Relaxed structures: HfPdSi

Films of HfPdSi with (001) faces were cut to different thicknesses. Each has the bulk's composition, and bare surfaces. The in-plane lattice was held at the bulk's, and all atoms relaxed.

The (001) surface of HfPdSi (Pnma), 3.8 Å film, relaxed in r2SCAN (VASP):
6
Lattice="6.5713 0 0 0 3.8621 0 0 0 15.6942" pbc="T T F"
Hf 0.177 0.966 6.765
Si 4.752 2.897 6.812
Pd 2.331 2.897 7.632
Pd 4.241 0.966 8.063
Si 1.819 0.966 8.883
Hf 6.394 2.897 8.929

The (001) surface of HfPdSi (Pnma), 7.5 Å film, relaxed in r2SCAN (VASP):
12
Lattice="6.5713 0 0 0 3.8621 0 0 0 19.4593" pbc="T T F"
Hf 0.127 0.966 6.679
Si 4.834 2.897 6.845
Pd 2.307 2.897 7.381
Pd 4.252 0.966 8.307
Si 1.769 0.966 8.806
Hf 6.424 2.897 9.192
Hf 3.138 2.897 10.267
Si 5.055 0.966 10.653
Pd 0.967 0.966 11.152
Pd 5.593 2.897 12.079
Si 1.549 2.897 12.615
Hf 3.413 0.966 12.78

The (001) surface of HfPdSi (Pnma), 11.3 Å film, relaxed in r2SCAN (VASP):
18
Lattice="6.5713 0 0 0 3.8621 0 0 0 23.2245" pbc="T T F"
Hf 0.126 0.966 6.654
Si 4.843 2.897 6.817
Pd 2.309 2.897 7.391
Pd 4.245 0.966 8.295
Si 1.757 0.966 8.784
Hf 6.378 2.897 9.195
Hf 3.125 2.897 10.273
Si 4.982 0.966 10.67
Pd 0.934 0.966 11.131
Pd 5.637 2.897 12.093
Si 1.589 2.897 12.554
Hf 3.446 0.966 12.952
Hf 0.194 0.966 14.03
Si 4.815 2.897 14.44
Pd 2.326 2.897 14.93
Pd 4.262 0.966 15.833
Si 1.729 0.966 16.408
Hf 6.445 2.897 16.571

The (001) surface of HfPdSi (Pnma), 15.1 Å film, relaxed in r2SCAN (VASP):
24
Lattice="6.5713 0 0 0 3.8621 0 0 0 26.9896" pbc="T T F"
Hf 0.128 0.966 6.65
Si 4.855 2.897 6.818
Pd 2.312 2.897 7.385
Pd 4.248 0.966 8.291
Si 1.756 0.966 8.779
Hf 6.384 2.897 9.193
Hf 3.125 2.897 10.26
Si 4.98 0.966 10.66
Pd 0.942 0.966 11.125
Pd 5.642 2.897 12.079
Si 1.588 2.897 12.54
Hf 3.468 0.966 12.953
Hf 0.183 0.966 14.036
Si 4.874 2.897 14.45
Pd 2.356 2.897 14.911
Pd 4.227 0.966 15.864
Si 1.694 0.966 16.33
Hf 6.41 2.897 16.729
Hf 3.098 2.897 17.797
Si 5.041 0.966 18.211
Pd 0.963 0.966 18.698
Pd 5.598 2.897 19.605
Si 1.569 2.897 20.172
Hf 3.414 0.966 20.34

The (001) surface of HfPdSi (Pnma), 15.1 Å film, relaxed in PBEsol (VASP):
24
Lattice="6.5313 0 0 0 3.842 0 0 0 26.9896" pbc="T T F"
Hf 0.141 0.961 6.681
Si 4.803 2.882 6.841
Pd 2.296 2.882 7.416
Pd 4.221 0.961 8.309
Si 1.754 0.961 8.811
Hf 6.346 2.882 9.206
Hf 3.107 2.882 10.28
Si 4.957 0.961 10.667
Pd 0.934 0.961 11.141
Pd 5.608 2.882 12.081
Si 1.573 2.882 12.546
Hf 3.449 0.961 12.951
Hf 0.183 0.961 14.038
Si 4.839 2.882 14.443
Pd 2.343 2.882 14.909
Pd 4.2 0.961 15.849
Si 1.692 0.961 16.322
Hf 6.373 2.882 16.71
Hf 3.08 2.882 17.784
Si 5.019 0.961 18.179
Pd 0.955 0.961 18.681
Pd 5.561 2.882 19.573
Si 1.537 2.882 20.148
Hf 3.406 0.961 20.308
